Relaxed structures: In3GaSe2S2

The amount of Cl in strained In3GaSe2S2 was varied, by putting it in place of one Se atom (next to 3 Ga) in cells of 32 and 16 atoms. In each cell the atoms and the lattice normal to the strained plane relaxed.

In3GaSe2S2 (P3m1), under -3% of biaxial strain in the (0001) plane, relaxed in PBE+D3(BJ) (Quantum ESPRESSO):
{"group": "P3m1", "cell": {"a": 3.77, "c": 16.536}, "sites": [["Ga", "1a", 0, 0, 0.173], ["In", "1a", 0, 0, 0.3315], ["In", "1c", "2/3", "1/3", 0.6599], ["In", "1c", "2/3", "1/3", 0.828], ["S", "1a", 0, 0, 0.5847], ["S", "1c", "2/3", "1/3", 0.4068], ["Se", "1a", 0, 0, 0.9147], ["Se", "1c", "2/3", "1/3", 0.1014]]}

Cl substituting for Se (next to 3 Ga) in In3GaSe2S2 (P3m1), under -3% of biaxial strain in the (0001) plane, 12.5% Cl, spin-polarized, relaxed in PBE+D3(BJ) (Quantum ESPRESSO):
{"group": "P3m1", "cell": {"a": 7.54, "c": 16.59}, "sites": [["Cl", "1a", 0, 0, 0.1103], ["Ga", "1c", "2/3", "1/3", 0.171], ["Ga", "3d", 0.1802, 0.3605, 0.1754], ["In", "1a", 0, 0, 0.6592], ["In", "1a", 0, 0, 0.8268], ["In", "1c", "2/3", "1/3", 0.3295], ["In", "3d", 0.0005, 0.5002, 0.6601], ["In", "3d", 0.0007, 0.5003, 0.8278], ["In", "3d", 0.1697, 0.3394, 0.3325], ["S", "1a", 0, 0, 0.4032], ["S", "1c", "2/3", "1/3", 0.5854], ["S", "3d", 0.1669, 0.3339, 0.5847], ["S", "3d", 0.5022, 0.0044, 0.4075], ["Se", "1c", "2/3", "1/3", 0.9141], ["Se", "3d", 0.1661, 0.3321, 0.9143], ["Se", "3d", 0.5003, 0.0005, 0.0981]]}
